Monoclinic AgZn2GaS2Se2 from first principles

AgZn2GaS2Se2 was derived from AgCd2GaS2Se2 (Cm) by replacing Cd by Zn.

We optimised the atoms and lattice with plane-wave HSE06 in VASP, keeping the symmetry. For comparison we relaxed it with r2SCAN (VASP) and the machine-learned potential SevenNet-0+D3(BJ).

Computing times, on virtual CPUs of a shared Intel Xeon server
Method | k-points | One run
HSE06 (VASP) | 4×3×4 | 9.8 min on 16 CPUs
r2SCAN (VASP) | 6×4×6 | 4.9 min on 4 CPUs
LMBJ (VASP) | 6×4×6 | 5 min on 1 CPU
HSEsol (VASP) | 4×2×4 | 5.2 min on 12 CPUs
SevenNet-0+D3(BJ) | n/a | under 1 s on 1 CPU
One run is the wall time to compute the 8-atom cell from scratch, at fixed geometry with those k-points, plus any analysis of its bands, orbitals and charges, which differs between methods. Semilocal runs correct the energies, forces and stresses of HSE06 (VASP) for a coarse k-mesh, and a single run's time leaves them out.

The formation energy's elemental references include the S8 molecule. The HSE06 k-mesh is coarse, which can put its gap about 0.05 eV off.

The crystal is monoclinic (Cm). Its primitive cell in extended XYZ format, in Å:
8
Lattice="0 3.9456 0 -3.1123 0 6.2822 7.296 -1.9728 -0.0434" pbc="T T T"
S 5.714 1.973 1.975
S 4.069 0 4.753
Ga -1.515 1.973 3.361
Se 0.705 1.973 4.436
Se 2.402 0 1.258
Ag 0.083 0 0.071
Zn 3.656 1.973 0.731
Zn 2.04 0 3.634

Band gap (eV): HSE06 gives 1.43, r2SCAN gives 0.79
Formation energy (eV/atom): HSE06 gives −0.701, r2SCAN gives −0.696, SevenNet-0+D3(BJ) gives −0.592
Volume per atom (Å³): HSE06 gives 22.54, r2SCAN gives 22.23, SevenNet-0+D3(BJ) gives 22.10
Bulk modulus (GPa): SevenNet-0+D3(BJ) gives 62
Harmonic-mean electron mass (m_e): r2SCAN gives 0.183
Harmonic-mean hole mass (m_e): r2SCAN gives 0.47

In HSE06 the gap is direct; the valence edge is mainly S p and Ag d. LMBJ in the program VASP disagrees on the harmonic-mean electron mass, giving 0.295 m_e. PBEsol in the program VASP disagrees on the band gap, giving 0.37 eV.

At 0 K, SevenNet-0+D3(BJ) finds no imaginary vibration in a supercell of 32 atoms.